Relaxed structures from a DFT study of Na on Nb's site in LiNbO3 (R3c)

They can include metastable forms and reference structures, such as a clean host or a free molecule. Learned potentials proposed many of the starting structures, and made any amorphous part.

A periodic cell (Li16NaNb15O48, charge -2), relaxed in DD-RSH-CAM:
80
Lattice="-5.1376 -8.8986 0 -10.2753 0 0 -5.1376 -2.9662 -9.2559" pbc="T T T"
Li -17.951 -7.417 -9.252
Li -20.474 -11.849 -9.217
Li -12.83 -7.448 -9.239
Nb -17.983 -10.327 -8.625
Nb -15.367 -5.943 -8.561
Nb -12.852 -10.413 -8.505
Nb -10.263 -5.915 -8.545
O -9.323 -10.49 -7.911
O -14.544 -4.558 -7.841
O -17.35 -8.829 -7.691
O -14.375 -7.293 -7.666
O -9.256 -7.235 -7.671
O -11.844 -2.756 -7.733
O -6.884 -2.842 -7.711
O -14.54 -10.568 -7.637
O -12.194 -8.887 -7.613
O -11.871 -6.198 -7.629
O -6.725 -6.148 -7.611
O -9.718 -4.422 -7.606
Li -10.212 -8.901 -7.181
Li -12.761 -4.485 -7.104
Li -15.432 -8.871 -6.982
Li -7.645 -4.424 -6.888
Na -5.138 -3.153 -6.513
Nb -7.711 -7.385 -6.253
Nb -10.348 -2.882 -6.276
Nb -12.856 -7.431 -6.226
O -16.057 -10.279 -5.354
O -8.705 -8.704 -5.354
O -13.468 -5.892 -5.375
O -11.571 -4.075 -5.409
O -13.872 -8.714 -5.331
O -11.244 -7.779 -5.323
O -16.387 -7.625 -5.317
O -8.483 -5.977 -5.345
O -6.376 -4.522 -5.265
O -8.804 -3.213 -5.32
O -3.712 -2.623 -4.966
O -4.994 -1.951 -4.818
Li -5.141 -5.896 -4.68
Li -7.612 -10.208 -4.604
Li -10.283 -5.965 -4.54
Li -7.967 -1.561 -4.472
Nb -7.641 -4.525 -4.002
Nb -15.415 -8.853 -3.897
Nb -10.176 -8.942 -3.92
Nb -12.865 -4.393 -3.883
O -11.846 -9.3 -3.162
O -11.919 -5.726 -3.088
O -9.457 -4.774 -3.082
O -4.277 -4.651 -3.111
O -7.152 -2.961 -3.08
Li -5.144 -2.865 -3.139
O -9.277 -1.292 -3.059
O -6.729 -9.128 -2.997
O -14.794 -7.355 -3.033
O -9.642 -7.423 -3.024
O -6.773 -5.794 -2.922
O -12.206 -2.966 -2.899
O -4.035 -1.158 -2.778
Li -10.245 -3.013 -2.358
Li -12.827 -7.383 -2.289
Li -7.718 -7.432 -2.244
Nb -10.218 -5.871 -1.639
Nb -5.182 -5.893 -1.598
Nb -7.676 -1.542 -1.627
Nb -2.557 -1.48 -1.506
O -13.415 -8.881 -0.833
O -11.306 -7.215 -0.844
O -13.77 -6.094 -0.815
O -8.679 -2.864 -0.81
O -8.315 -8.816 -0.689
O -6.138 -7.202 -0.689
O -8.664 -6.132 -0.707
O -10.906 -4.413 -0.73
O -5.763 -4.43 -0.652
O -11.161 -1.678 -0.67
O -6.092 -1.715 -0.673
O -3.5 -2.762 -0.575
Li -10.331 -8.828 -0.094

A periodic cell (Li16NaNb15O48, charge -4), relaxed in DD-RSH-CAM:
80
Lattice="-5.1376 -8.8986 0 -10.2753 0 0 -5.1376 -2.9662 -9.2559" pbc="T T T"
Li -5.141 -2.966 -9.026
Nb -17.964 -10.352 -8.56
Nb -12.877 -10.375 -8.559
Nb -15.397 -5.963 -8.561
Nb -10.273 -5.931 -8.519
O -9.293 -10.472 -7.809
O -14.699 -4.514 -7.809
O -6.834 -2.81 -7.812
O -14.513 -10.587 -7.674
O -17.322 -8.836 -7.673
O -12.237 -8.846 -7.661
O -14.407 -7.277 -7.669
O -9.29 -7.239 -7.65
O -6.772 -6.179 -7.665
O -11.902 -6.139 -7.654
O -9.637 -4.424 -7.652
O -11.816 -2.774 -7.66
Li -15.412 -8.902 -6.985
Li -10.33 -9.069 -6.907
Li -7.528 -4.419 -6.915
Li -12.958 -4.321 -6.909
Na -5.137 -2.966 -6.272
Nb -12.834 -7.396 -6.22
Nb -7.729 -7.415 -6.222
Nb -10.268 -2.984 -6.219
O -16.025 -10.349 -5.333
O -11.008 -10.071 -5.27
O -13.854 -8.704 -5.334
O -8.679 -8.743 -5.346
O -16.369 -7.644 -5.325
O -11.245 -7.525 -5.327
O -8.413 -5.972 -5.336
O -13.51 -5.911 -5.347
O -6.328 -4.498 -5.272
O -11.173 -4.302 -5.335
O -13.492 -3.229 -5.269
O -8.644 -3.142 -5.339
Li -12.817 -10.37 -4.679
Li -5.16 -5.908 -4.674
Li -12.851 -1.51 -4.677
Li -10.272 -5.933 -4.551
Nb -10.336 -9.01 -3.964
Nb -7.581 -4.439 -3.966
Nb -12.91 -4.339 -3.963
Nb -15.412 -8.897 -3.919
O -9.66 -7.362 -3.073
O -11.819 -5.75 -3.071
O -9.343 -4.693 -3.075
O -6.759 -9.123 -3.032
O -14.793 -7.387 -3.03
O -4.233 -4.658 -3.027
O -7.05 -2.905 -3.02
O -9.277 -1.292 -3.028
O -4.131 -1.341 -3.023
O -11.918 -9.094 -2.935
O -6.716 -5.77 -2.936
O -12.191 -2.933 -2.936
Li -7.799 -7.39 -2.329
Li -12.781 -7.347 -2.328
Li -10.245 -3.06 -2.329
Li -5.135 -2.969 -2.322
Nb -10.279 -5.932 -1.751
Nb -5.147 -5.932 -1.596
Nb -7.706 -1.476 -1.597
Nb -2.566 -1.487 -1.595
O -8.375 -8.852 -0.779
O -11.299 -7.219 -0.774
O -8.653 -6.179 -0.771
O -13.756 -6.123 -0.775
O -10.873 -4.404 -0.774
O -8.703 -2.825 -0.779
O -13.465 -8.888 -0.699
O -6.123 -7.218 -0.705
O -5.75 -4.41 -0.698
O -3.585 -2.775 -0.699
O -11.246 -1.693 -0.696
O -6.087 -1.714 -0.691
Li -10.309 -8.835 -0.04
Li -12.772 -4.45 -0.044
Li -7.742 -4.507 -0.046

A periodic cell (Li16NaNb15O48, charge -3, net moment 1 μB), relaxed in DD-RSH-CAM:
80
Lattice="-5.1376 -8.8986 0 -10.2753 0 0 -5.1376 -2.9662 -9.2559" pbc="T T T"
Li -5.132 -2.938 -9.028
Nb -12.882 -10.396 -8.57
Nb -17.951 -10.35 -8.573
Nb -15.391 -5.946 -8.531
Nb -10.274 -5.924 -8.533
O -9.289 -10.472 -7.833
O -14.668 -4.511 -7.8
O -6.83 -2.825 -7.83
O -14.511 -10.599 -7.677
O -12.227 -8.873 -7.668
O -17.326 -8.837 -7.669
O -14.398 -7.279 -7.655
O -9.253 -7.233 -7.676
O -9.65 -4.421 -7.665
O -11.823 -2.776 -7.659
O -11.879 -6.186 -7.648
O -6.754 -6.159 -7.626
Li -10.261 -9.02 -6.997
Li -15.428 -8.921 -6.984
Li -7.528 -4.4 -6.904
Li -12.94 -4.313 -6.895
Na -5.119 -2.99 -6.331
Nb -12.851 -7.435 -6.243
Nb -7.742 -7.416 -6.22
Nb -10.275 -2.987 -6.23
O -8.722 -8.756 -5.368
O -16.033 -10.361 -5.337
O -11.143 -10.102 -5.315
O -13.876 -8.721 -5.349
O -16.385 -7.659 -5.321
O -11.236 -7.695 -5.333
O -8.424 -5.982 -5.317
O -13.456 -5.947 -5.345
O -6.319 -4.488 -5.261
O -11.186 -4.312 -5.346
O -13.509 -3.242 -5.252
O -8.657 -3.168 -5.342
Li -5.154 -5.908 -4.67
Li -12.865 -1.514 -4.71
Li -7.809 -1.502 -4.621
Li -10.283 -5.875 -4.543
Nb -7.577 -4.443 -3.972
Nb -12.897 -4.347 -3.967
Nb -15.429 -8.889 -3.925
Nb -10.274 -8.872 -3.861
O -11.776 -5.763 -3.072
O -4.162 -1.347 -3.083
O -6.762 -9.143 -3.035
O -14.806 -7.389 -3.043
O -9.6 -7.378 -3.043
O -9.347 -4.697 -3.041
O -4.219 -4.675 -3.041
O -7.053 -2.889 -3.047
O -9.253 -1.282 -3.05
O -11.868 -9.071 -2.929
O -6.721 -5.76 -2.938
O -12.183 -2.943 -2.932
Li -10.225 -3.021 -2.354
Li -7.739 -7.361 -2.256
Li -12.765 -7.327 -2.308
Li -5.139 -2.976 -2.313
Nb -10.293 -5.845 -1.697
Nb -5.138 -5.931 -1.606
Nb -7.712 -1.486 -1.597
Nb -2.543 -1.495 -1.598
O -8.373 -8.856 -0.806
O -11.284 -7.199 -0.774
O -8.67 -6.162 -0.758
O -13.754 -6.125 -0.786
O -8.711 -2.821 -0.78
O -13.45 -8.888 -0.72
O -6.133 -7.215 -0.728
O -10.909 -4.386 -0.734
O -5.738 -4.412 -0.708
O -3.586 -2.767 -0.716
O -11.245 -1.692 -0.683
O -6.092 -1.73 -0.695
Li -10.31 -8.831 -0.038
Li -7.715 -4.519 -0.049
Li -12.817 -4.442 -0.003

A periodic cell (Li16NaNb15O48, charge +2, net moment 2 μB), relaxed in DD-RSH-CAM:
80
Lattice="-5.1376 -8.8986 0 -10.2753 0 0 -5.1376 -2.9662 -9.2559" pbc="T T T"
Li -15.435 -11.837 -9.236
Li -5.238 -2.987 -9.243
Nb -18.088 -10.483 -8.583
Nb -15.339 -5.974 -8.607
Nb -12.904 -10.382 -8.515
Nb -10.261 -5.908 -8.54
O -14.596 -4.541 -7.888
O -6.973 -2.931 -7.903
O -9.367 -10.494 -7.751
O -14.356 -7.285 -7.669
O -11.879 -6.226 -7.67
O -6.718 -6.217 -7.716
O -14.555 -10.601 -7.622
O -17.304 -8.895 -7.642
O -9.219 -7.167 -7.625
O -9.732 -4.397 -7.616
O -11.928 -2.788 -7.612
O -12.193 -8.939 -7.532
Li -10.248 -8.812 -7.184
Li -7.81 -4.54 -7.202
Li -12.775 -4.563 -7.131
Li -15.334 -8.938 -6.958
Na -5.491 -3.392 -6.611
Nb -7.563 -7.589 -6.44
Nb -12.859 -7.427 -6.247
Nb -10.317 -2.905 -6.197
O -7.941 -5.693 -5.46
O -8.746 -8.62 -5.359
O -13.444 -5.852 -5.377
O -6.744 -4.899 -5.423
O -3.618 -2.794 -5.383
O -16.071 -10.309 -5.302
O -13.859 -8.689 -5.318
O -16.347 -7.666 -5.346
O -11.214 -7.682 -5.312
O -11.421 -4.206 -5.312
O -8.759 -3.153 -5.254
O -4.646 -2.482 -4.88
Li -15.437 -6.017 -4.589
Li -10.412 -5.789 -4.571
Li -7.976 -1.45 -4.494
Li -7.545 -10.086 -4.438
Nb -15.396 -8.843 -3.897
Nb -10.185 -8.646 -3.845
Nb -12.783 -4.573 -3.833
Nb -7.775 -4.393 -3.756
O -4.247 -4.657 -3.152
O -11.822 -9.119 -3.096
O -9.455 -4.655 -3.062
O -12.335 -2.946 -3.062
O -7.011 -2.833 -3.109
O -4.093 -1.156 -3.059
O -6.736 -9.097 -3.012
O -14.824 -7.315 -3.033
O -9.548 -7.216 -2.998
O -11.843 -5.844 -2.992
O -9.235 -1.246 -3.047
O -6.794 -5.671 -2.889
Li -12.857 -7.442 -2.281
Li -10.343 -2.911 -2.343
Li -5.088 -2.943 -2.269
Li -7.622 -7.381 -2.217
Nb -5.132 -5.91 -1.569
Nb -7.674 -1.488 -1.627
Nb -2.587 -1.419 -1.583
Nb -10.258 -5.918 -1.492
O -8.663 -2.836 -0.85
O -13.44 -8.826 -0.776
O -8.391 -8.783 -0.812
O -10.942 -4.385 -0.771
O -11.236 -1.717 -0.767
O -11.246 -7.236 -0.708
O -6.154 -7.168 -0.701
O -13.76 -6.104 -0.748
O -8.641 -6.079 -0.651
O -5.712 -4.368 -0.708
O -3.607 -2.718 -0.71
O -6.097 -1.689 -0.693
Li -12.831 -4.368 -0.133
Li -7.631 -4.434 -0.009

A periodic cell (Li16NaNb15O48, charge +4), relaxed in HSE06:
80
Lattice="-5.1376 -8.8986 0 -10.2753 0 0 -5.1376 -2.9662 -9.2559" pbc="T T T"
Li -5.242 -3.136 -9.231
Li -10.06 -3.037 -9.192
Li -12.742 -7.441 -9.145
Nb -17.676 -10.427 -8.86
Nb -15.35 -5.948 -8.61
Nb -10.258 -5.885 -8.542
Nb -12.79 -10.411 -8.397
O -14.625 -4.459 -7.927
O -17.283 -8.903 -7.681
O -6.712 -6.173 -7.673
O -14.493 -10.635 -7.582
O -14.365 -7.255 -7.644
O -9.189 -7.142 -7.646
O -11.867 -6.2 -7.643
O -9.704 -4.363 -7.609
O -6.713 -2.816 -7.601
O -11.996 -2.747 -7.606
O -9.406 -10.174 -7.497
O -12.213 -8.853 -7.527
Li -12.758 -4.509 -7.272
Li -7.726 -4.423 -7.144
Li -15.282 -8.948 -6.925
Li -10.408 -8.401 -6.909
O -9.463 -10.975 -6.527
Nb -7.548 -7.58 -6.427
Nb -12.926 -7.367 -6.209
Nb -10.31 -2.931 -6.16
Na -5.047 -4.208 -5.927
O -5.286 -1.871 -5.723
O -8.766 -8.629 -5.398
O -13.565 -5.774 -5.37
O -8.102 -5.817 -5.36
O -6.935 -4.976 -5.394
O -16.096 -10.303 -5.306
O -13.859 -8.681 -5.289
O -16.331 -7.652 -5.333
O -11.23 -7.614 -5.3
O -11.45 -4.237 -5.322
O -8.791 -3.172 -5.168
Li -10.346 -5.829 -4.754
Li -7.933 -1.465 -4.522
Li -7.626 -10.17 -4.44
Li -5.202 -6.146 -4.348
Nb -15.435 -8.895 -3.883
Nb -10.193 -8.695 -3.852
Nb -12.764 -4.602 -3.799
Nb -7.762 -4.401 -3.695
O -4.273 -4.651 -3.168
O -4.12 -1.271 -3.158
O -11.854 -9.129 -3.098
O -12.3 -2.95 -3.085
O -6.972 -2.856 -3.087
O -6.795 -9.105 -3.015
O -14.839 -7.35 -2.99
O -9.513 -7.298 -2.96
O -9.494 -4.657 -3.014
O -9.244 -1.277 -3.03
O -11.872 -5.905 -2.931
O -6.782 -5.711 -2.838
Li -12.93 -7.539 -2.569
Li -5.037 -2.962 -2.371
Li -10.343 -2.857 -2.364
Li -7.623 -7.439 -2.165
Nb -10.13 -5.838 -1.55
Nb -7.666 -1.491 -1.613
Nb -2.586 -1.46 -1.608
Nb -5.134 -5.935 -1.502
O -8.66 -2.854 -0.85
O -11.223 -1.768 -0.791
O -13.462 -8.808 -0.735
O -8.274 -8.839 -0.688
O -11.079 -7.375 -0.694
O -10.962 -4.458 -0.704
O -5.728 -4.396 -0.674
O -3.624 -2.752 -0.748
O -6.086 -1.65 -0.669
O -6.088 -7.225 -0.591
O -13.733 -6.139 -0.649
O -8.599 -6.082 -0.627
Li -2.599 -4.359 -0.088

A periodic cell (Li16NaNb15O48, charge -1, net moment 1 μB), relaxed in HSE06:
80
Lattice="-5.1376 -8.8986 0 -10.2753 0 0 -5.1376 -2.9662 -9.2559" pbc="T T T"
Li -10.327 -11.835 -9.235
Nb -12.869 -10.41 -8.602
Nb -10.3 -5.941 -8.566
Nb -17.997 -10.361 -8.544
Nb -15.387 -5.96 -8.525
O -6.806 -2.856 -7.869
O -9.346 -10.36 -7.827
O -14.592 -4.567 -7.776
O -14.501 -10.607 -7.676
O -12.196 -8.882 -7.706
O -17.311 -8.824 -7.66
O -14.404 -7.336 -7.653
O -9.249 -7.21 -7.665
O -9.65 -4.404 -7.704
O -11.886 -6.182 -7.635
O -6.758 -6.095 -7.588
O -11.847 -2.789 -7.601
Li -7.769 -4.414 -7.195
Li -10.276 -8.826 -7.079
Li -15.408 -8.943 -6.981
Li -12.859 -4.436 -6.91
Na -4.99 -2.993 -6.572
Nb -12.872 -7.5 -6.272
Nb -10.284 -2.995 -6.266
Nb -7.69 -7.421 -6.243
O -13.868 -8.784 -5.355
O -8.724 -8.736 -5.376
O -11.204 -7.838 -5.379
O -8.545 -3.223 -5.386
O -16.018 -10.395 -5.321
O -16.341 -7.652 -5.332
O -13.416 -6.005 -5.328
O -8.266 -5.873 -5.331
O -11.115 -4.366 -5.346
O -13.466 -3.282 -5.302
O -5.975 -1.686 -5.075
Li -12.884 -1.527 -4.681
Li -10.362 -6.022 -4.617
O -5.767 -2.891 -4.579
Li -7.9 -1.483 -4.611
Li -15.257 -6.125 -4.489
Nb -12.836 -4.355 -3.996
Nb -15.446 -8.923 -3.909
Nb -10.257 -8.857 -3.868
Nb -7.867 -4.415 -3.885
O -6.627 -5.651 -3.191
O -14.775 -7.396 -3.054
O -9.581 -7.365 -3.058
O -11.741 -5.828 -3.071
O -4.177 -4.7 -3.074
O -4.11 -1.325 -3.081
O -11.882 -9.125 -2.972
O -6.786 -9.11 -3.035
O -9.404 -4.624 -2.999
O -12.156 -2.943 -2.953
O -9.285 -1.305 -3.019
O -7.233 -2.968 -2.878
Li -5.151 -2.986 -2.575
Li -12.841 -7.381 -2.378
Li -7.712 -7.368 -2.291
Li -10.306 -2.944 -2.227
Nb -10.397 -5.945 -1.603
Nb -5.104 -5.898 -1.635
Nb -2.574 -1.508 -1.602
Nb -7.74 -1.48 -1.548
O -8.4 -8.866 -0.794
O -6.166 -7.205 -0.834
O -8.673 -6.153 -0.807
O -13.743 -6.1 -0.787
O -13.526 -8.855 -0.692
O -11.292 -7.309 -0.729
O -10.969 -4.44 -0.699
O -5.776 -4.407 -0.726
O -8.749 -2.841 -0.75
O -3.587 -2.798 -0.723
O -11.232 -1.706 -0.694
O -6.111 -1.683 -0.664
Li -7.746 -4.527 -0.086
Li -2.589 -4.427 -0.016
Li -5.145 -0.007 -0.008

A periodic cell (Li16NaNb15O48, charge +4), relaxed in DD-RSH-CAM:
80
Lattice="-5.1376 -8.8986 0 -10.2753 0 0 -5.1376 -2.9662 -9.2559" pbc="T T T"
Li -12.761 -7.326 -9.219
Li -10.137 -3.071 -9.236
Li -5.169 -3.03 -9.127
Nb -17.772 -10.421 -8.745
Nb -12.963 -10.259 -8.556
Nb -15.338 -5.932 -8.573
Nb -10.246 -5.911 -8.536
O -6.82 -2.958 -7.862
O -14.64 -4.484 -7.839
O -17.258 -8.89 -7.662
O -14.333 -7.257 -7.654
O -11.858 -6.237 -7.65
O -6.706 -6.197 -7.683
O -14.504 -10.61 -7.601
O -9.397 -10.303 -7.639
O -12.235 -8.935 -7.55
O -9.188 -7.139 -7.627
O -9.735 -4.37 -7.605
O -11.977 -2.755 -7.584
Li -12.756 -4.537 -7.235
Li -7.772 -4.52 -7.117
Li -10.357 -8.59 -7.004
Li -15.302 -8.912 -6.885
O -9.406 -10.874 -6.424
Nb -7.535 -7.579 -6.413
Nb -12.901 -7.366 -6.2
Nb -10.311 -2.945 -6.149
O -10.46 -10.573 -5.787
Na -4.992 -4.046 -5.831
O -13.495 -5.79 -5.367
O -8.036 -5.782 -5.379
O -6.874 -4.948 -5.389
O -16.059 -10.318 -5.295
O -13.856 -8.667 -5.29
O -8.717 -8.558 -5.348
O -16.32 -7.672 -5.328
O -11.229 -7.664 -5.326
O -11.439 -4.223 -5.296
O -8.785 -3.186 -5.185
Li -10.332 -5.889 -4.764
Li -7.618 -10.131 -4.468
Li -7.902 -1.447 -4.514
Li -5.248 -6.141 -4.383
Nb -15.406 -8.89 -3.875
Nb -10.193 -8.756 -3.869
Nb -12.754 -4.596 -3.785
Nb -7.771 -4.405 -3.704
O -4.254 -4.618 -3.226
O -11.843 -9.164 -3.093
O -7.012 -2.882 -3.056
O -4.081 -1.258 -3.125
O -6.756 -9.125 -3.003
O -14.842 -7.338 -2.994
O -9.579 -7.339 -2.961
O -9.483 -4.702 -3.009
O -12.283 -2.975 -3.043
O -9.232 -1.26 -3.015
O -11.884 -5.909 -2.902
O -6.776 -5.7 -2.863
Li -12.926 -7.543 -2.47
Li -5.046 -2.941 -2.363
Li -7.621 -7.44 -2.291
Li -10.309 -2.867 -2.333
Nb -10.243 -5.866 -1.574
Nb -7.662 -1.481 -1.595
Nb -2.551 -1.475 -1.589
Nb -5.141 -5.939 -1.511
O -8.665 -2.826 -0.814
O -11.209 -1.779 -0.766
O -8.274 -8.853 -0.672
O -13.43 -8.821 -0.72
O -13.763 -6.145 -0.658
O -8.632 -6.111 -0.657
O -10.936 -4.46 -0.713
O -5.705 -4.383 -0.686
O -3.6 -2.734 -0.718
O -6.086 -1.677 -0.668
O -11.167 -7.314 -0.648
O -6.137 -7.179 -0.637
Li -2.586 -4.362 -0.061

A periodic cell (Li16NaNb15O48, charge -1, net moment 1 μB), relaxed in DD-RSH-CAM:
80
Lattice="-5.1376 -8.8986 0 -10.2753 0 0 -5.1376 -2.9662 -9.2559" pbc="T T T"
Li -10.331 -11.834 -9.247
Nb -12.876 -10.408 -8.601
Nb -10.302 -5.947 -8.568
Nb -17.988 -10.363 -8.538
Nb -15.382 -5.966 -8.525
O -6.805 -2.845 -7.891
O -9.331 -10.372 -7.84
O -14.612 -4.575 -7.774
O -14.49 -10.623 -7.672
O -12.21 -8.889 -7.698
O -17.328 -8.832 -7.66
O -9.238 -7.196 -7.667
O -9.67 -4.405 -7.709
O -14.396 -7.321 -7.649
O -11.871 -6.206 -7.635
O -6.744 -6.111 -7.594
O -11.843 -2.775 -7.591
Li -7.772 -4.417 -7.253
Li -10.263 -8.83 -7.098
Li -15.409 -8.942 -6.99
Li -12.884 -4.427 -6.906
Na -5.004 -2.982 -6.59
Nb -12.866 -7.504 -6.263
Nb -10.283 -3.003 -6.264
Nb -7.69 -7.418 -6.238
O -13.863 -8.775 -5.352
O -8.727 -8.706 -5.371
O -11.212 -7.844 -5.368
O -8.554 -3.242 -5.387
O -15.991 -10.402 -5.319
O -16.347 -7.675 -5.336
O -13.39 -6.007 -5.328
O -8.24 -5.873 -5.327
O -11.114 -4.35 -5.333
O -13.471 -3.296 -5.295
O -5.934 -1.645 -5.075
Li -2.622 -1.535 -4.682
Li -10.394 -6.005 -4.596
O -5.701 -2.836 -4.588
Li -7.891 -1.497 -4.615
Li -15.243 -6.145 -4.476
Nb -12.842 -4.358 -3.991
Nb -15.445 -8.927 -3.914
Nb -10.263 -8.848 -3.858
Nb -7.888 -4.424 -3.878
O -6.634 -5.621 -3.179
O -14.806 -7.39 -3.066
O -9.597 -7.357 -3.05
O -11.739 -5.817 -3.057
O -4.176 -4.713 -3.082
O -4.098 -1.3 -3.078
O -11.86 -9.117 -2.95
O -6.766 -9.139 -3.035
O -9.406 -4.637 -2.986
O -9.273 -1.277 -3.017
O -12.181 -2.952 -2.944
O -7.254 -2.949 -2.93
Li -5.15 -2.974 -2.599
Li -12.851 -7.38 -2.373
Li -7.729 -7.385 -2.265
Li -10.324 -2.938 -2.216
Nb -10.399 -5.95 -1.595
Nb -5.107 -5.898 -1.638
Nb -7.742 -1.484 -1.557
Nb -2.575 -1.507 -1.597
O -8.381 -8.863 -0.8
O -6.182 -7.182 -0.839
O -8.686 -6.167 -0.793
O -13.755 -6.123 -0.795
O -8.755 -2.83 -0.756
O -13.5 -8.87 -0.688
O -11.299 -7.294 -0.717
O -10.956 -4.447 -0.693
O -5.753 -4.41 -0.723
O -3.59 -2.777 -0.716
O -11.241 -1.727 -0.699
O -6.127 -1.714 -0.669
Li -7.746 -4.538 -0.081
Li -2.593 -4.43 -0.018
Li -5.147 -0.018 -0.012
